Relaxed structures: VSeTe

The Se and Te atoms of VSeTe were arranged in different patterns on the sites that they share. All patterns used one cell of 12 atoms with 8 of these sites, and the atoms and the lattice relaxed.

VSeTe (P-6m2), P-6m2 order with 30% unlike pairs, spin-polarized, relaxed in PBE+D3(BJ) (VASP):
{"group": "P-6m2", "cell": {"a": 3.405, "c": 12.731}, "sites": [["Se", "2g", 0, 0, 0.1219], ["Te", "2i", "2/3", "1/3", 0.359], ["V", "1b", 0, 0, 0.5], ["V", "1e", "2/3", "1/3", 0]]}

VSeTe (P-3m1), P-3m1 order with 25% unlike pairs, spin-polarized, relaxed in PBE+D3(BJ) (VASP):
{"group": "P-3m1", "cell": {"a": 3.414, "c": 25.746}, "sites": [["Se", "2d", "1/3", "2/3", 0.3063], ["Se", "2d", "1/3", "2/3", 0.9427], ["Te", "2d", "1/3", "2/3", 0.4356], ["Te", "2d", "1/3", "2/3", 0.8133], ["V", "2d", "1/3", "2/3", 0.1152], ["V", "2d", "1/3", "2/3", 0.6359]]}

VSeTe (P-3m1), P-3m1 order with 10% unlike pairs, spin-polarized, relaxed in PBE+D3(BJ) (VASP):
{"group": "P-3m1", "cell": {"a": 3.415, "c": 12.914}, "sites": [["Se", "2d", "1/3", "2/3", 0.6142], ["Te", "2d", "1/3", "2/3", 0.8723], ["V", "2d", "1/3", "2/3", 0.2703]]}

VSeTe (P-6m2), P-6m2 order with 5% unlike pairs, spin-polarized, relaxed in PBE+D3(BJ) (VASP):
{"group": "P-6m2", "cell": {"a": 3.409, "c": 25.751}, "sites": [["Se", "2g", 0, 0, 0.1746], ["Se", "2i", "2/3", "1/3", 0.0606], ["Te", "2g", 0, 0, 0.304], ["Te", "2i", "2/3", "1/3", 0.4303], ["V", "1a", 0, 0, 0], ["V", "1b", 0, 0, 0.5], ["V", "2i", "2/3", "1/3", 0.2324]]}
